Relaxed structures: V5RuFe4

Films of V5RuFe4 were cut with (110) or (101) faces. Each has the bulk's composition, and bare surfaces. Indices refer to the conventional cell of the ordered crystal (P4/mmm). On the cubic axes of the simpler crystal in which Fe and Ru aren't told apart, (110) is of the type {110} and (101) is of the type {510}. The in-plane lattice was held at the bulk's, and all atoms relaxed.

V5RuFe4 (P4/mmm), spin-polarized, relaxed in r2SCAN (doubtful):
{"group": "P4/mmm", "cell": {"a": 2.937, "c": 14.749}, "sites": [["Fe", "2h", 0.5, 0.5, 0.0997], ["Fe", "2h", 0.5, 0.5, 0.299], ["Ru", "1d", 0.5, 0.5, 0.5], ["V", "1a", 0, 0, 0], ["V", "2g", 0, 0, 0.1987], ["V", "2g", 0, 0, 0.3956]]}

The (110) surface of V5RuFe4 (P4/mmm), 8.1 Å film, spin-polarized, relaxed in PBEsol:
40
Lattice="14.242 0 0 0 4.072 0 0 0 19.1069" pbc="T T F"
V 5.618 2.036 6.402
V 8.624 2.036 6.402
Ru 7.121 0 6.54
V 0 2.036 6.499
V 2.801 2.036 6.505
V 11.441 2.036 6.505
Fe 4.221 0 6.723
Fe 10.021 0 6.723
Fe 1.406 0 6.753
Fe 12.836 0 6.753
V 0 0 8.519
V 2.811 0 8.528
V 5.603 0 8.485
V 8.639 0 8.485
V 11.431 0 8.528
Fe 1.396 2.036 8.545
Fe 4.21 2.036 8.531
Ru 7.121 2.036 8.505
Fe 10.032 2.036 8.531
Fe 12.846 2.036 8.545
Fe 1.396 0 10.562
Fe 4.21 0 10.576
Ru 7.121 0 10.602
Fe 10.032 0 10.576
Fe 12.846 0 10.562
V 0 2.036 10.588
V 2.811 2.036 10.579
V 5.603 2.036 10.622
V 8.639 2.036 10.622
V 11.431 2.036 10.579
Fe 1.406 2.036 12.354
Fe 4.221 2.036 12.384
Fe 10.021 2.036 12.384
Fe 12.836 2.036 12.354
V 0 0 12.608
V 2.801 0 12.602
V 11.441 0 12.602
Ru 7.121 2.036 12.567
V 5.618 0 12.705
V 8.624 0 12.705

The (110) surface of V5RuFe4 (P4/mmm), 8.1 Å film, spin-polarized, relaxed in r2SCAN (doubtful):
40
Lattice="14.7479 0 0 0 4.1542 0 0 0 19.1069" pbc="T T F"
V 0 2.077 6.446
V 2.948 2.077 6.444
V 5.887 2.077 6.374
V 8.861 2.077 6.374
V 11.8 2.077 6.444
Fe 1.48 0 6.524
Fe 4.409 0 6.506
Ru 7.374 0 6.524
Fe 10.339 0 6.506
Fe 13.268 0 6.524
V 0 0 8.511
V 2.946 0 8.505
V 5.849 0 8.465
V 8.898 0 8.465
V 11.802 0 8.505
Fe 1.484 2.077 8.498
Fe 4.449 2.077 8.487
Fe 10.299 2.077 8.487
Fe 13.264 2.077 8.498
Ru 7.374 2.077 8.555
Fe 1.484 0 10.609
Fe 4.449 0 10.62
Ru 7.374 0 10.552
Fe 10.299 0 10.62
Fe 13.264 0 10.609
V 0 2.077 10.596
V 2.946 2.077 10.602
V 5.849 2.077 10.641
V 8.898 2.077 10.641
V 11.802 2.077 10.602
Fe 1.48 2.077 12.583
Fe 4.409 2.077 12.601
Ru 7.374 2.077 12.583
Fe 10.339 2.077 12.601
Fe 13.268 2.077 12.583
V 0 0 12.66
V 2.948 0 12.663
V 5.887 0 12.733
V 8.861 0 12.733
V 11.8 0 12.663

The (101) surface of V5RuFe4 (P4/mmm), 8.5 Å film, spin-polarized, relaxed in PBEsol (doubtful):
30
Lattice="14.5301 0 0 0 2.8793 0 0 0 20.9174" pbc="T T F"
V 8.91 0 6.66
Fe 0.914 1.44 6.868
V 11.168 0 7.106
Fe 3.914 1.44 7.22
V 13.777 0 7.602
Ru 6.987 1.44 7.638
V 2.188 0 8.077
Fe 9.651 1.44 8.4
V 4.994 0 8.559
Fe 12.257 1.44 8.891
Fe 0.459 1.44 9.321
V 7.875 0 9.355
Fe 3.274 1.44 9.857
V 10.636 0 10.05
V 13.39 0 10.459
Ru 6.125 1.44 10.459
V 1.613 0 10.868
Fe 8.976 1.44 11.06
V 4.374 0 11.562
Fe 11.791 1.44 11.596
Fe 14.523 1.44 12.026
V 7.255 0 12.359
Fe 2.599 1.44 12.518
V 10.061 0 12.84
V 13.003 0 13.315
Ru 5.263 1.44 13.279
Fe 8.335 1.44 13.697
V 1.082 0 13.812
Fe 11.335 1.44 14.05
V 3.34 0 14.257

The (101) surface of V5RuFe4 (P4/mmm), 8.5 Å film, spin-polarized, relaxed in r2SCAN (doubtful):
30
Lattice="15.0376 0 0 0 2.9375 0 0 0 20.9174" pbc="T T F"
V 8.826 0 6.518
Fe 1.122 1.469 6.523
V 11.427 0 7.016
Fe 4.132 1.469 7.045
V 14.365 0 7.563
Ru 7.109 1.469 7.615
V 2.303 0 8.073
Fe 9.861 1.469 8.353
V 5.165 0 8.6
Fe 12.667 1.469 8.788
V 8.113 0 9.317
Fe 0.52 1.469 9.256
Fe 3.463 1.469 9.839
V 10.969 0 9.952
V 13.857 0 10.459
Ru 6.339 1.469 10.459
V 1.708 0 10.965
Fe 9.214 1.469 11.078
V 4.564 0 11.6
Fe 12.157 1.469 11.661
Fe 0.01 1.469 12.129
V 7.512 0 12.317
Fe 2.817 1.469 12.565
V 10.375 0 12.844
Ru 5.568 1.469 13.302
V 13.35 0 13.354
V 1.25 0 13.902
Fe 8.546 1.469 13.872
V 3.851 0 14.4
Fe 11.555 1.469 14.394
